Crystal record: Sc6Cr2In (Immm)

The starting structure is that of Sc6Co2In (Immm), with Co replaced by Cr.

Method
VASP relaxed the atoms and the lattice in PBE, with PBE PAW potentials (Sc_sv, Cr_pv, In_d), a 520 eV cutoff, Gaussian smearing of 0.1 eV and 4×4×4 k-points along the computed cell's own vectors. The spins are collinear and spin–orbit coupling is left out, so no moment has an orbital part. An atom's moment is the part within a sphere round it, so the atoms' moments needn't add up to the cell's. In a test, such moments on V to Ni lay typically 0.2 to 0.4 μB from measured ordered moments. In a test, a search of spin orders like the one below ended with antiparallel spins for three in four known antiferromagnets, and with parallel ones for seven in eight ferromagnets.

Computing times, on virtual CPUs of a shared Intel Xeon server
Method | k-points | Work | Runs | Total CPU time
PBE (VASP) | 4×4×4 | 1 cell of 18 atoms, relaxed | 12 | 16 h
A total includes any relaxation, mostly from another method's geometry, and further runs for band edges, spin states, other properties or references, whose cells and meshes can differ.

The PBE formation energy is against the pure elements, each relaxed by the same method, and has no fitted corrections. In a test on known compounds, such values lay typically 0.05 eV per atom from measured enthalpies, and over 0.18 in one case of ten. It doesn't show whether the crystal is stable against other compounds.

Results
Net spin moment of the 18-atom cell: PBE gives 0.01 μB
Formation energy: PBE gives 0.008 eV/atom
Volume: PBE gives 21.57 Å³ per atom

In PBE the state given has antiparallel spins that cancel, and no gap or one of under 0.1 eV. Its spins started with sizes of 3 μB on some of the Cr. The crystal was first relaxed from a start with parallel spins, and one other pattern of signs was then tried at that geometry. That lay 16 meV per atom of Cr below the first state, so it was relaxed in its turn and is the one given. The first had parallel spins, with a net moment of 4.66 μB for this cell. An order that wasn't tried may lie lower. The relaxation kept the symmetry of the atoms and their starting spins. Any distortions of under 0.02 Å were then averaged out.

Structure
The crystal is orthorhombic (Immm). Its 18-atom cell in POSCAR format:
Sc6Cr2In
1.0
-4.4934 4.525 4.7737
4.4934 -4.525 4.7737
4.4934 4.525 -4.7737
Sc Cr In
12 4 2
Direct
0.7427 0.9555 0.2128
0.2573 0.0445 0.7872
0.7427 0.5299 0.7872
0.2573 0.4701 0.2128
0.5169 0.8091 0.7078
0.4831 0.1909 0.2922
0.1013 0.8091 0.2922
0.8987 0.1909 0.7078
0.2162 0.6904 0.9066
0.7838 0.3096 0.0934
0.7838 0.6904 0.4742
0.2162 0.3096 0.5258
0.5 0.8747 0.3747
0.5 0.1253 0.6253
0.108 0.608 0.5
0.892 0.392 0.5
0 0 0
0.5 0.5 0

Spin moments in μB, in the same order of atoms:
PBE: −0.03 0.03 0.03 −0.03 0.00 0.00 0.00 0.00 −0.06 0.06 −0.06 0.06 2.10 −2.10 0.00 0.00 0.00 0.00